Trigonal BaLuP2O8 from first principles

BaLuP2O8 was modelled from BaScP2O8 (P-3m1) by replacing Sc by Lu.

Structure relaxed by PBEsol in our DFT code. Also run on that structure: the hybrid HSE06 (our DFT code). Relaxed separately: the machine-learned potential MACE-MPA-0 and GAM (VASP).

Computing times, on virtual CPUs of a shared AMD EPYC server
Method | k-points | One run
PBEsol (our DFT code) | 7×7×5 | 13 s on 1 CPU
GAM (VASP) | 7×7×5 | not given
r2SCAN (VASP) | 7×7×5 | not given
HSE06 (our DFT code) | 7×7×5 | 4.1 min on 6 CPUs
MACE-MPA-0 | n/a | under 1 s on 1 CPU
One run is the wall time to compute the 12-atom cell from scratch, at fixed geometry with those k-points, plus any analysis of its bands, orbitals and charges, which differs between methods.

The formation energy's elemental references include orthorhombic P. HSE06 tends to make a metal's bands too wide and its moments too large, so a GGA is often nearer to measurement. GAM is a nonseparable gradient functional of the Minnesota family, made for molecules, including those with transition metals. The density of states is a broadened average over interpolated bands, and can be 20% or more from the value at the Fermi level itself.

data_BaLuP2O8
_symmetry_space_group_name_H-M 'P-3m1'
_symmetry_Int_Tables_number 164
_cell_length_a 5.344
_cell_length_b 5.344
_cell_length_c 7.523
_cell_angle_alpha 90
_cell_angle_beta 90
_cell_angle_gamma 120
loop_
_atom_site_label
_atom_site_fract_x
_atom_site_fract_y
_atom_site_fract_z
O1 0.3333 0.6667 0.038
O2 0.1763 0.3527 0.3107
P1 0.3333 0.6667 0.2422
Lu1 0 0 0.5
Ba1 0 0 0

At 0 K, PBEsol finds no imaginary vibration at the zone centre.

Formation energy (eV/atom): PBEsol gives −2.732, MACE-MPA-0 gives −2.913, GAM gives −2.504
Volume per atom (Å³): PBEsol gives 15.51, MACE-MPA-0 gives 16.32, GAM gives 16.33
Bulk modulus (GPa): MACE-MPA-0 gives 64
Density of states within 0.4 eV of E_F (states/eV per atom): PBEsol gives 0.76, HSE06 gives 0.64, GAM gives 0.80
Highest phonon at Γ (cm⁻¹): PBEsol gives 1010, MACE-MPA-0 gives 969

It has no band gap in PBEsol, and the states at the Fermi level are mainly O p. It has none in HSE06 either.